Tetragonal Cu2ZnBr4 from first principles

The starting structure is a calculated one, made by putting other elements into a structure from the Materials Project or the Crystallography Open Database and relaxing it with the learned potential PET-OMat.

Our DFT code relaxed the cell in HSE06, with our DFT code's soft PAW datasets, plane waves to 420 eV, Gaussian smearing of 0.02 eV. A copy was also relaxed with r2SCAN (our DFT code) and the machine-learned potential PET-OMAD-S.

Computing times, on virtual CPUs of a shared AMD EPYC server
Method | k-points | One run
HSE06 (our DFT code) | 5×5×5 | 98 s on 2 CPUs
r2SCAN (our DFT code) | 5×5×5 | 43 s on 1 CPU
rSCAN (GPAW) | 5×5×5 | not given
TASK (VASP) | 5×5×5 | not given
HISS (our DFT code) | 3×3×3 | 63 s on 1 CPU
PET-OMAD-S | n/a | under 1 s on 1 CPU
One run is the wall time to compute the 7-atom cell from scratch, at fixed geometry with those k-points, plus any analysis of its bands, orbitals and charges, which differs between methods. Semilocal runs correct the energies, forces and stresses of HISS (our DFT code) for a coarse k-mesh, and a single run's time leaves them out.

The formation energy's elemental references include the Br2 molecule.

Property | HSE06 | r2SCAN | PET-OMAD-S
Band gap (eV) | 2.77 | 1.53 | n/a
Formation energy (eV/atom) | −0.788 | −0.741 | −0.606
Volume per atom (Å³) | 26.38 | 25.21 | 24.32
Bulk modulus (GPa) | n/a | n/a | 28
Harmonic-mean electron mass (m_e) | n/a | 0.269 | n/a
Harmonic-mean hole mass (m_e) | n/a | 1.21 | n/a

In HSE06 the gap is direct. The tight-binding model GFN1-xTB disagrees on the harmonic-mean electron mass, giving 0.527 m_e. TASK in the program VASP disagrees on the harmonic-mean hole mass, giving 1.83 m_e.

At 0 K, HSE06 finds no imaginary vibration at the zone centre.

The crystal is tetragonal (P-42m). Its primitive cell in POSCAR format:
Cu2ZnBr4
1.0
5.7625 0 0
0 5.7625 0
0 0 5.5608
Cu Zn Br
2 1 4
Direct
0 0.5 0
0.5 0 0
0.5 0.5 0.5
0.7489 0.2511 0.2556
0.2511 0.2511 0.7444
0.2511 0.7489 0.2556
0.7489 0.7489 0.7444

Zn has 4 Br at 2.44 Å; Cu has 4 Br at 2.48 Å.